Orthorhombic Sc2SeO5 from first principles

This crystal was modelled from Bi2SeO5 (Aem2) by replacing Bi by Sc.

Structure relaxed by r2SCAN+D3(BJ) in our DFT code. Also run on that structure: the hybrid HSE06+D3(BJ) (VASP). Relaxed separately: rVV10 (our DFT code) and the machine-learned potential MACE-MPA-0+D3(BJ).

Computing times, on virtual CPUs of a shared AMD EPYC server
Method | k-points | One run
r2SCAN+D3(BJ) (our DFT code) | 2×4×4 | 2.1 min on 4 CPUs
rVV10 (our DFT code) | 2×4×4 | 2 min on 2 CPUs
r2SCAN+rVV10 (our DFT code) | 2×4×4 | 2.4 min on 2 CPUs
r2SCANh (our DFT code) | 1×2×2 | 73 s on 2 CPUs
HSE06+D3(BJ) (VASP) | 1×2×2 | not given
MACE-MPA-0+D3(BJ) | n/a | under 1 s on 1 CPU
One run is the wall time to compute the 32-atom cell from scratch, at fixed geometry with those k-points, plus any analysis of its bands, orbitals and charges, which differs between methods.

A machine-learned potential finds that this structure, once disturbed, distorts and gains at least 34 meV per atom.

Orthorhombic, Aem2 (No. 39), with a = 10.178 Å, b = 15.226 Å, c = 5.057 Å
O 4a (0, 0, 0.205), 4c (0.2155, 1/4, 0.297), 8d (0.0082, 0.1650, 0.705), 8d (0.2520, 0.0501, 0.161), 8d (0.7242, 0.1551, 0.249), 8d (0.4507, 0.1637, 0.149)
Se 8d (0.6313, 0.0888, 0.454)
Sc 4c (0.1009, 1/4, 0.970), 4c (0.3754, 1/4, 0.466), 8d (0.1008, 0.0852, 0.449)

Se has 3 O at 1.69 to 1.73 Å.

Property | r2SCAN+D3(BJ) | HSE06+D3(BJ) | rVV10 | MACE-MPA-0+D3(BJ)
Band gap (eV) | 3.90 | 4.93 | 3.20 | n/a
Formation energy (eV/atom) | −2.720 | n/a | −2.633 | −2.705
Volume per atom (Å³) | 12.25 | n/a | 12.73 | 12.62
Harmonic-mean electron mass (m_e) | 1.473 | n/a | n/a | n/a

In r2SCAN+D3(BJ) the gap is indirect; the valence edge is mainly O p; the conduction edge is mainly Se p and Sc d.